Relaxed structures: InGa2AlO6

In InGa2AlO6, one In atom in 4 was replaced by Zn, Ge or Sn. All runs used one cell of 40 atoms, in which the atoms and the lattice relaxed.

Zn substituting for In in InGa2AlO6 (R3), 1 in 4, spin-polarized, relaxed in PBEsol (VASP):
{"group": "R3", "cell": {"a": 10.095, "c": 13.555}, "sites": [["Al", "3a", 0, 0, 0.6558], ["Al", "9b", 0.0028, 0.5013, 0.6506], ["Ga", "3a", 0, 0, 0.143], ["Ga", "3a", 0, 0, 0.3552], ["Ga", "9b", 0.1675, 0.8322, 0.6869], ["Ga", "9b", 0.1699, 0.8298, 0.4771], ["In", "9b", 0.1672, 0.3346, 0.1997], ["O", "9b", 0.0165, 0.3384, 0.0764], ["O", "9b", 0.0175, 0.8389, 0.0778], ["O", "9b", 0.0304, 0.6748, 0.5845], ["O", "9b", 0.0316, 0.1753, 0.585], ["O", "9b", 0.1511, 0.4762, 0.583], ["O", "9b", 0.1529, 0.1505, 0.7443], ["O", "9b", 0.1591, 0.6761, 0.0772], ["O", "9b", 0.1596, 0.0236, 0.2509], ["Zn", "3a", 0, 0, 0.8658]]}

Ge substituting for In in InGa2AlO6 (R3), 1 in 4, relaxed in PBEsol (VASP):
{"group": "R3", "cell": {"a": 10.119, "c": 13.572}, "sites": [["Al", "3a", 0, 0, 0.6517], ["Al", "9b", 0.0026, 0.5027, 0.6516], ["Ga", "3a", 0, 0, 0.1425], ["Ga", "3a", 0, 0, 0.3538], ["Ga", "9b", 0.1659, 0.8321, 0.6881], ["Ga", "9b", 0.1671, 0.3346, 0.4763], ["Ge", "3a", 0, 0, 0.8615], ["In", "9b", 0.0008, 0.5004, 0.8674], ["O", "9b", 0.0161, 0.3371, 0.0756], ["O", "9b", 0.0169, 0.838, 0.0782], ["O", "9b", 0.0316, 0.6766, 0.5852], ["O", "9b", 0.032, 0.177, 0.585], ["O", "9b", 0.1516, 0.1471, 0.7463], ["O", "9b", 0.1557, 0.4831, 0.5818], ["O", "9b", 0.1603, 0.6772, 0.0773], ["O", "9b", 0.1608, 0.0255, 0.2508]]}

Sn substituting for In in InGa2AlO6 (R3), 1 in 4, relaxed in PBEsol (VASP):
{"group": "R3", "cell": {"a": 10.173, "c": 13.617}, "sites": [["Al", "3a", 0, 0, 0.6497], ["Al", "9b", 0.1659, 0.8317, 0.9857], ["Ga", "3a", 0, 0, 0.142], ["Ga", "3a", 0, 0, 0.3527], ["Ga", "9b", 0.0001, 0.4998, 0.3542], ["Ga", "9b", 0.0033, 0.5014, 0.1423], ["In", "9b", 0.0014, 0.5006, 0.8679], ["O", "9b", 0.0167, 0.8382, 0.0771], ["O", "9b", 0.0172, 0.3386, 0.0767], ["O", "9b", 0.0311, 0.175, 0.5846], ["O", "9b", 0.0319, 0.676, 0.5848], ["O", "9b", 0.1431, 0.4698, 0.5836], ["O", "9b", 0.1541, 0.1481, 0.7452], ["O", "9b", 0.159, 0.0245, 0.2508], ["O", "9b", 0.1618, 0.6785, 0.077], ["Sn", "3a", 0, 0, 0.8658]]}
